Relaxed structures: CdHg2Zn2S5

In CdHg2Zn2S5, every S atom was replaced by Se or Te. Each began in the structure of CdHg2Zn2S5, and the atoms and the lattice relaxed within its symmetry.

CdHg2Zn2S5 (R3m), relaxed in r2SCAN (our DFT code):
{"group": "R3m", "cell": {"a": 4.005, "c": 50.074}, "sites": [["Cd", "3a", 0, 0, 0.0037], ["Hg", "3a", 0, 0, 0.2658], ["Hg", "3a", 0, 0, 0.5278], ["S", "3a", 0, 0, 0.0836], ["S", "3a", 0, 0, 0.2155], ["S", "3a", 0, 0, 0.4771], ["S", "3a", 0, 0, 0.6899], ["S", "3a", 0, 0, 0.9535], ["Zn", "3a", 0, 0, 0.1301], ["Zn", "3a", 0, 0, 0.7363]]}

CdHg2Zn2S5 (R3m), relaxed in vdW-DF2 (VASP):
{"group": "R3m", "cell": {"a": 4.161, "c": 52.034}, "sites": [["Cd", "3a", 0, 0, 0.0042], ["Hg", "3a", 0, 0, 0.2662], ["Hg", "3a", 0, 0, 0.5276], ["S", "3a", 0, 0, 0.0834], ["S", "3a", 0, 0, 0.2157], ["S", "3a", 0, 0, 0.4767], ["S", "3a", 0, 0, 0.6899], ["S", "3a", 0, 0, 0.9542], ["Zn", "3a", 0, 0, 0.1296], ["Zn", "3a", 0, 0, 0.736]]}

CdHg2Zn2S5 (R3m), relaxed in r2SCAN+D3(BJ) (our DFT code):
{"group": "R3m", "cell": {"a": 3.98, "c": 49.902}, "sites": [["Cd", "3a", 0, 0, 0.9963], ["Hg", "3a", 0, 0, 0.4724], ["Hg", "3a", 0, 0, 0.7343], ["S", "3a", 0, 0, 0.0465], ["S", "3a", 0, 0, 0.3099], ["S", "3a", 0, 0, 0.5229], ["S", "3a", 0, 0, 0.7845], ["S", "3a", 0, 0, 0.9164], ["Zn", "3a", 0, 0, 0.2636], ["Zn", "3a", 0, 0, 0.8699]]}

CdHg2Zn2Se5 (R3m), relaxed in r2SCAN (our DFT code):
{"group": "R3m", "cell": {"a": 4.198, "c": 52.251}, "sites": [["Cd", "3a", 0, 0, 0.0034], ["Hg", "3a", 0, 0, 0.266], ["Hg", "3a", 0, 0, 0.5284], ["Se", "3a", 0, 0, 0.0835], ["Se", "3a", 0, 0, 0.2155], ["Se", "3a", 0, 0, 0.4776], ["Se", "3a", 0, 0, 0.6893], ["Se", "3a", 0, 0, 0.953], ["Zn", "3a", 0, 0, 0.1305], ["Zn", "3a", 0, 0, 0.7362]]}

CdHg2Zn2Se5 (R3m), relaxed in PBEsol (our DFT code):
{"group": "R3m", "cell": {"a": 4.171, "c": 51.81}, "sites": [["Cd", "3a", 0, 0, 0.0033], ["Hg", "3a", 0, 0, 0.266], ["Hg", "3a", 0, 0, 0.5285], ["Se", "3a", 0, 0, 0.0834], ["Se", "3a", 0, 0, 0.2155], ["Se", "3a", 0, 0, 0.4777], ["Se", "3a", 0, 0, 0.6891], ["Se", "3a", 0, 0, 0.9529], ["Zn", "3a", 0, 0, 0.1306], ["Zn", "3a", 0, 0, 0.7362]]}

CdHg2Zn2Se5 (R3m), relaxed in vdW-DF2 (VASP):
{"group": "R3m", "cell": {"a": 4.383, "c": 54.604}, "sites": [["Cd", "3a", 0, 0, 0.9962], ["Hg", "3a", 0, 0, 0.4717], ["Hg", "3a", 0, 0, 0.7336], ["Se", "3a", 0, 0, 0.0464], ["Se", "3a", 0, 0, 0.3109], ["Se", "3a", 0, 0, 0.5227], ["Se", "3a", 0, 0, 0.7842], ["Se", "3a", 0, 0, 0.9167], ["Zn", "3a", 0, 0, 0.2642], ["Zn", "3a", 0, 0, 0.87]]}

CdHg2Zn2Se5 (R3m), relaxed in r2SCAN+D3(BJ) (our DFT code):
{"group": "R3m", "cell": {"a": 4.171, "c": 52.035}, "sites": [["Cd", "3a", 0, 0, 0.0034], ["Hg", "3a", 0, 0, 0.2659], ["Hg", "3a", 0, 0, 0.5282], ["Se", "3a", 0, 0, 0.0835], ["Se", "3a", 0, 0, 0.2155], ["Se", "3a", 0, 0, 0.4775], ["Se", "3a", 0, 0, 0.6894], ["Se", "3a", 0, 0, 0.9531], ["Zn", "3a", 0, 0, 0.1305], ["Zn", "3a", 0, 0, 0.7363]]}

CdHg2Zn2Se5 (R3m), relaxed in HSE06 (our DFT code):
{"group": "R3m", "cell": {"a": 4.218, "c": 52.174}, "sites": [["Cd", "3a", 0, 0, 0.0032], ["Hg", "3a", 0, 0, 0.2661], ["Hg", "3a", 0, 0, 0.529], ["Se", "3a", 0, 0, 0.0835], ["Se", "3a", 0, 0, 0.2155], ["Se", "3a", 0, 0, 0.4781], ["Se", "3a", 0, 0, 0.6887], ["Se", "3a", 0, 0, 0.9525], ["Zn", "3a", 0, 0, 0.1308], ["Zn", "3a", 0, 0, 0.736]]}

CdHg2Zn2Te5 (R3m), relaxed in r2SCAN (our DFT code):
{"group": "R3m", "cell": {"a": 4.503, "c": 55.736}, "sites": [["Cd", "3a", 0, 0, 0.9974], ["Hg", "3a", 0, 0, 0.4705], ["Hg", "3a", 0, 0, 0.734], ["Te", "3a", 0, 0, 0.048], ["Te", "3a", 0, 0, 0.3118], ["Te", "3a", 0, 0, 0.5213], ["Te", "3a", 0, 0, 0.7844], ["Te", "3a", 0, 0, 0.9164], ["Zn", "3a", 0, 0, 0.2642], ["Zn", "3a", 0, 0, 0.8688]]}

CdHg2Zn2Te5 (R3m), relaxed in PBEsol (our DFT code):
{"group": "R3m", "cell": {"a": 4.464, "c": 55.18}, "sites": [["Cd", "3a", 0, 0, 0.0025], ["Hg", "3a", 0, 0, 0.2661], ["Hg", "3a", 0, 0, 0.5296], ["Te", "3a", 0, 0, 0.0835], ["Te", "3a", 0, 0, 0.2156], ["Te", "3a", 0, 0, 0.4788], ["Te", "3a", 0, 0, 0.6881], ["Te", "3a", 0, 0, 0.952], ["Zn", "3a", 0, 0, 0.1313], ["Zn", "3a", 0, 0, 0.7359]]}

CdHg2Zn2Te5 (R3m), relaxed in vdW-DF2 (VASP):
{"group": "R3m", "cell": {"a": 4.701, "c": 58.277}, "sites": [["Cd", "3a", 0, 0, 0.9971], ["Hg", "3a", 0, 0, 0.4706], ["Hg", "3a", 0, 0, 0.7336], ["Te", "3a", 0, 0, 0.0474], ["Te", "3a", 0, 0, 0.3119], ["Te", "3a", 0, 0, 0.5216], ["Te", "3a", 0, 0, 0.7842], ["Te", "3a", 0, 0, 0.9166], ["Zn", "3a", 0, 0, 0.2645], ["Zn", "3a", 0, 0, 0.8693]]}

CdHg2Zn2Te5 (R3m), relaxed in r2SCAN+D3(BJ) (our DFT code):
{"group": "R3m", "cell": {"a": 4.472, "c": 55.445}, "sites": [["Cd", "3a", 0, 0, 0.0026], ["Hg", "3a", 0, 0, 0.266], ["Hg", "3a", 0, 0, 0.5294], ["Te", "3a", 0, 0, 0.0836], ["Te", "3a", 0, 0, 0.2156], ["Te", "3a", 0, 0, 0.4787], ["Te", "3a", 0, 0, 0.6883], ["Te", "3a", 0, 0, 0.9521], ["Zn", "3a", 0, 0, 0.1312], ["Zn", "3a", 0, 0, 0.7359]]}

CdHg2Zn2Te5 (R3m), relaxed in HSE06 (our DFT code):
{"group": "R3m", "cell": {"a": 4.515, "c": 55.702}, "sites": [["Cd", "3a", 0, 0, 0.0024], ["Hg", "3a", 0, 0, 0.2661], ["Hg", "3a", 0, 0, 0.53], ["Te", "3a", 0, 0, 0.0836], ["Te", "3a", 0, 0, 0.2156], ["Te", "3a", 0, 0, 0.4792], ["Te", "3a", 0, 0, 0.6878], ["Te", "3a", 0, 0, 0.9516], ["Zn", "3a", 0, 0, 0.1315], ["Zn", "3a", 0, 0, 0.7357]]}

CdHg2Zn2Se5 (R3m), held on the lattice of CdHg2Zn2S5, relaxed in r2SCAN (our DFT code):
{"group": "R3m", "cell": {"a": 4.006, "c": 50.071}, "sites": [["Cd", "3a", 0, 0, 0.0036], ["Hg", "3a", 0, 0, 0.2655], ["Hg", "3a", 0, 0, 0.5272], ["Se", "3a", 0, 0, 0.0835], ["Se", "3a", 0, 0, 0.2154], ["Se", "3a", 0, 0, 0.4767], ["Se", "3a", 0, 0, 0.6902], ["Se", "3a", 0, 0, 0.9535], ["Zn", "3a", 0, 0, 0.1307], ["Zn", "3a", 0, 0, 0.7371]]}

CdHg2Zn2Se5 (R3m), held on the lattice of CdHg2Zn2S5, relaxed in PBEsol (our DFT code):
{"group": "R3m", "cell": {"a": 3.978, "c": 49.597}, "sites": [["Cd", "3a", 0, 0, 0.0036], ["Hg", "3a", 0, 0, 0.2655], ["Hg", "3a", 0, 0, 0.5272], ["Se", "3a", 0, 0, 0.0834], ["Se", "3a", 0, 0, 0.2154], ["Se", "3a", 0, 0, 0.4766], ["Se", "3a", 0, 0, 0.6901], ["Se", "3a", 0, 0, 0.9535], ["Zn", "3a", 0, 0, 0.1308], ["Zn", "3a", 0, 0, 0.7373]]}

CdHg2Zn2Se5 (R3m), held on the lattice of CdHg2Zn2S5, relaxed in vdW-DF2 (VASP):
{"group": "R3m", "cell": {"a": 4.161, "c": 52.036}, "sites": [["Cd", "3a", 0, 0, 0.0038], ["Hg", "3a", 0, 0, 0.2658], ["Hg", "3a", 0, 0, 0.5272], ["Se", "3a", 0, 0, 0.0834], ["Se", "3a", 0, 0, 0.2156], ["Se", "3a", 0, 0, 0.4765], ["Se", "3a", 0, 0, 0.69], ["Se", "3a", 0, 0, 0.954], ["Zn", "3a", 0, 0, 0.1303], ["Zn", "3a", 0, 0, 0.7368]]}

CdHg2Zn2Se5 (R3m), held on the lattice of CdHg2Zn2S5, relaxed in r2SCAN+D3(BJ) (our DFT code):
{"group": "R3m", "cell": {"a": 3.98, "c": 49.901}, "sites": [["Cd", "3a", 0, 0, 0.0036], ["Hg", "3a", 0, 0, 0.2653], ["Hg", "3a", 0, 0, 0.5269], ["Se", "3a", 0, 0, 0.0836], ["Se", "3a", 0, 0, 0.2154], ["Se", "3a", 0, 0, 0.4766], ["Se", "3a", 0, 0, 0.6904], ["Se", "3a", 0, 0, 0.9537], ["Zn", "3a", 0, 0, 0.1306], ["Zn", "3a", 0, 0, 0.7372]]}

CdHg2Zn2Se5 (R3m), held on the lattice of CdHg2Zn2S5, relaxed in HSE06 (our DFT code):
{"group": "R3m", "cell": {"a": 4.029, "c": 49.941}, "sites": [["Cd", "3a", 0, 0, 0.0034], ["Hg", "3a", 0, 0, 0.2657], ["Hg", "3a", 0, 0, 0.5279], ["Se", "3a", 0, 0, 0.0834], ["Se", "3a", 0, 0, 0.2153], ["Se", "3a", 0, 0, 0.4771], ["Se", "3a", 0, 0, 0.6896], ["Se", "3a", 0, 0, 0.953], ["Zn", "3a", 0, 0, 0.1309], ["Zn", "3a", 0, 0, 0.7369]]}
